Crystal record: BiSi2SbO8 (I-4m2)

This crystal was derived from BiSi2NbO8 (I-4m2; itself made from HfSiO4 by substitution) by replacing Nb by Sb.

The geometry is from PBEsol (VASP, 520 eV cutoff) under symmetry constraints. Values from the machine-learned potential PET-OMat-S and TPSS (VASP) follow a separate relaxation.

Computing times, on virtual CPUs of a shared server
Method | k-points | One run
PBEsol (VASP) | 7×7×7 | 2.3 min on 1 CPU
TPSS (VASP) | 7×7×7 | 4.3 min on 2 CPUs
PET-OMat-S | n/a | under 1 s on 1 CPU
One run is the wall time to compute the 12-atom cell from scratch, at fixed geometry with those k-points, plus any analysis of its bands, orbitals and charges, which differs between methods.

Spin-orbit coupling is left out of the properties listed below, though the crystal holds Bi.

Property | PBEsol | PET-OMat-S | TPSS
Band gap (eV) | 0.00 | n/a | 0.15
Formation energy (eV/atom) | −1.939 | n/a | n/a
Volume per atom (Å³) | 11.81 | 12.21 | 11.96
Bulk modulus (GPa) | n/a | 138 | n/a

It has no band gap in PBEsol.

At 0 K, PET-OMat-S finds no imaginary vibration at the zone centre.

data_BiSi2SbO8
_symmetry_space_group_name_H-M 'I-4m2'
_symmetry_Int_Tables_number 119
_cell_length_a 6.865
_cell_length_b 6.865
_cell_length_c 6.016
_cell_angle_alpha 90
_cell_angle_beta 90
_cell_angle_gamma 90
loop_
_atom_site_label
_atom_site_fract_x
_atom_site_fract_y
_atom_site_fract_z
O1 0.1694 0 0.3064
O2 0 0.3073 0.0837
Si1 0 0.5 0.25
Si2 0 0 0.5
Sb1 0 0 0
Bi1 0.5 0 0.25

Si has 4 O at 1.65 to 1.66 Å; Bi has 8 O at 2.30 to 2.40 Å; Sb has 8 O at 2.17 to 2.18 Å.